Relaxed structures: SnSi5

Films of SnSi5 with (11-20) faces were cut to different thicknesses. Hydrogen caps every broken bond. The in-plane lattice was held at the bulk's, and all atoms relaxed.

The (11-20) surface of SnSi5 (P3m1), 4.0 Å film, hydrogen-capped, relaxed in PBEsol (VASP):
24
Lattice="9.767 0 0 0 6.8701 0 0 0 17.7522" pbc="T T F"
H 5.412 4.418 6.439
H 5.37 0.292 6.641
H 8.761 1.722 6.672
H 1.786 2.857 6.674
H 2.035 6.408 6.747
H 8.467 5.03 6.75
Si 5.848 1.11 7.811
Sn 4.904 3.488 7.798
Si 8.185 1.088 7.912
Si 2.328 3.494 7.927
Si 1.542 5.707 7.987
Si 8.96 5.736 7.987
Si 2.328 0.059 9.825
Si 1.542 2.272 9.765
Si 8.96 2.301 9.765
Si 8.185 4.523 9.84
Si 5.848 4.545 9.941
Sn 4.904 0.053 9.954
H 8.467 1.594 11.002
H 2.035 2.973 11.006
H 5.37 3.728 11.112
H 8.761 5.157 11.08
H 1.786 6.292 11.078
H 5.412 0.983 11.313

The (11-20) surface of SnSi5 (P3m1), 5.9 Å film, hydrogen-capped, relaxed in PBEsol (VASP):
30
Lattice="9.767 0 0 0 6.8701 0 0 0 19.7354" pbc="T T F"
H 5.3 4.438 6.379
H 5.48 0.275 6.561
H 1.699 2.826 6.749
H 8.465 5.08 6.745
H 2.047 6.36 6.746
H 8.848 1.76 6.751
Si 5.885 1.123 7.738
Sn 4.862 3.462 7.735
Si 8.217 1.118 7.962
Si 2.289 3.465 7.981
Si 1.544 5.703 8.007
Si 8.962 5.746 8.004
Si 2.337 0.031 9.868
Sn 4.932 0.048 9.868
Si 1.545 2.27 9.868
Si 8.945 2.302 9.868
Si 5.822 4.523 9.868
Si 8.167 4.549 9.868
Si 1.544 5.703 11.728
Si 8.962 5.746 11.731
Si 8.217 1.118 11.773
Si 2.289 3.465 11.754
Si 5.885 1.123 11.997
Sn 4.862 3.462 12.001
H 8.848 1.76 12.984
H 1.699 2.826 12.986
H 8.465 5.08 12.991
H 2.047 6.36 12.989
H 5.48 0.275 13.174
H 5.3 4.438 13.356

The (11-20) surface of SnSi5 (P3m1), 7.9 Å film, hydrogen-capped, relaxed in PBEsol (VASP):
36
Lattice="9.767 0 0 0 6.8701 0 0 0 21.7185" pbc="T T F"
H 5.239 4.433 6.308
H 5.538 0.272 6.506
H 8.878 1.767 6.784
H 1.67 2.822 6.782
H 8.445 5.08 6.779
H 2.073 6.364 6.786
Si 5.896 1.127 7.694
Sn 4.857 3.456 7.681
Si 8.225 1.127 7.985
Si 2.286 3.457 8.004
Si 1.542 5.697 8.031
Si 8.966 5.753 8.025
Sn 4.905 0.036 9.802
Si 5.839 4.538 9.793
Si 2.313 0.018 9.906
Si 1.548 2.275 9.908
Si 8.943 2.301 9.907
Si 8.181 4.564 9.897
Si 8.181 1.129 11.821
Si 2.313 3.453 11.813
Si 1.548 5.711 11.811
Si 8.943 5.736 11.812
Si 5.839 1.103 11.925
Sn 4.905 3.471 11.917
Si 2.286 0.022 13.715
Si 1.542 2.262 13.688
Si 8.966 2.318 13.693
Si 8.225 4.562 13.733
Sn 4.857 0.02 14.038
Si 5.896 4.562 14.024
H 8.445 1.645 14.939
H 2.073 2.929 14.933
H 8.878 5.203 14.934
H 1.67 6.257 14.937
H 5.538 3.707 15.213
H 5.239 0.997 15.41
